Relaxed structures: YScSi2O7

One point defect at a time was put into YScSi2O7: O vacancy (site 2 of 4); Si vacancy; O interstitial. The perfect cell has 33 atoms. Its lattice was held, and the atoms relaxed.

A neutral O vacancy (site 2 of 4) in YScSi2O7 (C2), 33-atom cell, relaxed in r2SCAN:
32
Lattice="-5.7114 0 -4.6611 -4.3617 -4.3396 4.5311 -4.3617 4.3396 4.5311" pbc="T T T"
Si -4.613 0.157 -2.869
O -6.212 0.311 -2.344
Si -7.77 -0.021 -1.976
O -3.852 0.023 -1.382
O -7.951 -1.396 -1.081
O -8.231 1.257 -1.065
Sc -6.672 -2.746 -0.101
Y -10.087 -1.785 -0.092
Sc -10.066 1.622 -0.113
Y -6.74 2.563 -0.08
O -5.21 1.286 0.929
O -8.853 3 0.905
O -5.508 -1.367 0.963
O -9.57 -0.043 1.176
O -2.86 -0.06 1.271
Si -5.647 0.003 1.839
O -7.213 0.337 2.213
Si -8.772 0.003 2.581
O -11.599 -0.015 3.16
O -4.869 -0.062 3.259
O -8.933 -1.372 3.435
O -9.226 1.28 3.491
O -5.58 2.97 3.453
O -5.855 -3.057 3.55
Y -7.711 2.608 4.43
Sc -7.731 -2.751 4.489
O -6.221 1.299 5.481
O -6.499 -1.366 5.552
O -10.586 -0.002 5.729
Si -6.665 0.022 6.393
O -8.23 0.328 6.759
Si -9.787 0.019 7.146

A neutral O vacancy (site 2 of 4) in YScSi2O7 (C2), 33-atom cell, relaxed in PBEsol:
32
Lattice="-5.6844 0 -4.6634 -4.3449 -4.3318 4.538 -4.3449 4.3318 4.538" pbc="T T T"
Si -4.571 0.164 -2.88
O -6.181 0.315 -2.359
Si -7.742 -0.022 -1.975
O -3.819 0.022 -1.375
O -7.921 -1.401 -1.068
O -8.194 1.264 -1.058
Sc -6.643 -2.739 -0.098
Y -10.044 -1.778 -0.085
Sc -10.02 1.623 -0.107
Y -6.711 2.561 -0.077
O -5.188 1.296 0.929
O -8.804 2.986 0.901
O -5.477 -1.374 0.959
O -9.546 -0.042 1.177
O -2.869 -0.06 1.27
Si -5.61 0 1.843
O -7.181 0.334 2.224
Si -8.745 -0.002 2.592
O -11.536 -0.015 3.174
O -4.83 -0.064 3.272
O -8.908 -1.385 3.447
O -9.189 1.285 3.506
O -5.568 2.954 3.468
O -5.832 -3.04 3.565
Y -7.681 2.605 4.438
Sc -7.701 -2.746 4.497
O -6.195 1.309 5.484
O -6.464 -1.373 5.551
O -10.566 0.001 5.737
Si -6.629 0.02 6.399
O -8.2 0.323 6.766
Si -9.762 0.016 7.162

A neutral Si vacancy in YScSi2O7 (C2), 33-atom cell, spin-polarized, relaxed in r2SCAN (doubtful: the run may have ended in a false, metastable or unconverged electronic or spin state):
32
Lattice="-5.7114 0 -4.6611 -4.3617 -4.3396 4.5311 -4.3617 4.3396 4.5311" pbc="T T T"
Si -7.719 0.112 -1.843
O -6.231 0.757 -1.839
O -3.765 0.108 -1.352
O -7.916 -1.308 -0.993
O -8.463 1.361 -1.018
Y -6.582 2.432 -0.269
Sc -6.639 -2.789 -0.104
Y -10.103 -1.848 -0.054
O -8.647 -3.526 0.5
O -8.79 3.056 0.712
O -5.483 -1.37 0.965
O -5.092 1.288 0.972
O -9.648 -0.039 1.168
O -2.694 -0.015 1.341
Si -5.665 0.011 1.807
O -7.24 0.414 1.982
Si -8.75 0.069 2.514
O -11.539 -0.031 3.146
O -5.007 -0.119 3.281
O -8.795 -1.285 3.406
O -9.195 1.362 3.405
O -5.701 2.935 3.448
O -5.887 -3.089 3.496
Sc -7.68 -2.696 4.519
Sc -4.554 1.535 4.48
Y -7.759 2.684 4.517
O -6.343 1.279 5.506
O -6.462 -1.38 5.577
O -10.474 -0.065 5.652
Si -6.684 -0.015 6.426
O -8.217 0.204 6.903
Si -9.811 -0.04 7.119

A neutral Si vacancy in YScSi2O7 (C2), 33-atom cell, spin-polarized, relaxed in PBEsol (doubtful: the run may have ended in a false, metastable or unconverged electronic or spin state):
32
Lattice="-5.6844 0 -4.6634 -4.3449 -4.3318 4.538 -4.3449 4.3318 4.538" pbc="T T T"
Si -7.722 0.068 -1.854
O -6.216 0.75 -1.761
O -4 0.129 -1.461
O -8.425 1.363 -1.065
O -7.906 -1.35 -1.01
Y -6.599 2.445 -0.204
Sc -6.637 -2.811 -0.073
Y -10.023 -1.886 -0.04
O -8.748 3.125 0.674
O -8.514 -3.378 0.771
O -5.439 -1.388 0.958
O -5.05 1.281 0.96
O -9.603 -0.04 1.141
O -2.667 -0.036 1.297
Si -5.615 -0.003 1.814
O -7.202 0.411 1.981
Si -8.728 0.064 2.517
O -11.415 -0.053 3.132
O -4.95 -0.125 3.294
O -8.773 -1.293 3.418
O -9.157 1.363 3.414
O -5.69 2.913 3.449
O -5.876 -3.085 3.505
Sc -7.66 -2.664 4.475
Sc -4.513 1.551 4.505
Y -7.734 2.692 4.451
O -6.343 1.281 5.478
O -6.444 -1.393 5.56
O -10.389 -0.088 5.662
Si -6.627 -0.021 6.432
O -8.143 0.21 6.997
Si -9.746 -0.044 7.142

A neutral O interstitial in YScSi2O7 (C2), 33-atom cell, relaxed in r2SCAN:
34
Lattice="-5.7114 0 -4.6611 -4.3617 -4.3396 4.5311 -4.3617 4.3396 4.5311" pbc="T T T"
Si -4.59 0.081 -2.731
O -6.127 0.769 -2.603
Si -7.619 0.293 -2.141
O -8.284 -2.019 -1.354
O -7.143 -1.104 -1.36
O -3.964 -0.089 -1.259
O -8.204 1.32 -1.059
Sc -6.665 -2.796 -0.104
Sc -10.097 1.54 -0.083
Y -10.122 -1.872 0.051
Y -6.7 2.537 0.051
O -8.925 3.039 0.943
O -8.362 -2.982 0.999
O -5.184 1.212 0.984
O -5.428 -1.457 1.059
O -9.51 -0.065 1.193
O -2.814 -0.01 1.258
Si -5.605 -0.079 1.903
O -7.178 0.226 2.228
Si -8.738 -0.05 2.62
O -11.497 -0.154 3.184
O -4.834 -0.104 3.327
O -8.942 -1.411 3.491
O -9.147 1.224 3.538
O -5.629 2.906 3.546
O -5.881 -3.113 3.584
Sc -7.748 -2.76 4.481
Y -7.72 2.519 4.609
O -6.216 1.151 5.499
O -6.547 -1.454 5.61
O -10.539 -0.081 5.8
Si -6.657 -0.077 6.48
O -8.206 0.188 6.903
Si -9.78 -0.056 7.228

A neutral O interstitial in YScSi2O7 (C2), 33-atom cell, relaxed in PBEsol:
34
Lattice="-5.6844 0 -4.6634 -4.3449 -4.3318 4.538 -4.3449 4.3318 4.538" pbc="T T T"
Si -4.553 0.079 -2.736
O -6.1 0.767 -2.616
Si -7.599 0.303 -2.143
O -8.241 -2.04 -1.359
O -7.132 -1.095 -1.339
O -3.933 -0.09 -1.252
O -8.174 1.348 -1.061
Sc -6.638 -2.786 -0.106
Sc -10.05 1.539 -0.08
Y -10.074 -1.872 0.054
Y -6.671 2.537 0.055
O -8.872 3.023 0.94
O -8.323 -2.956 1.004
O -5.165 1.219 0.985
O -5.393 -1.468 1.054
O -9.48 -0.067 1.191
O -2.826 -0.015 1.256
Si -5.568 -0.085 1.907
O -7.145 0.212 2.246
Si -8.715 -0.056 2.631
O -11.425 -0.153 3.197
O -4.787 -0.109 3.338
O -8.922 -1.421 3.51
O -9.111 1.231 3.548
O -5.862 -3.096 3.599
O -5.614 2.892 3.56
Sc -7.72 -2.753 4.492
Y -7.687 2.513 4.611
O -6.188 1.156 5.495
O -6.514 -1.461 5.615
O -10.516 -0.078 5.809
Si -6.619 -0.076 6.489
O -8.173 0.191 6.92
Si -9.753 -0.055 7.244
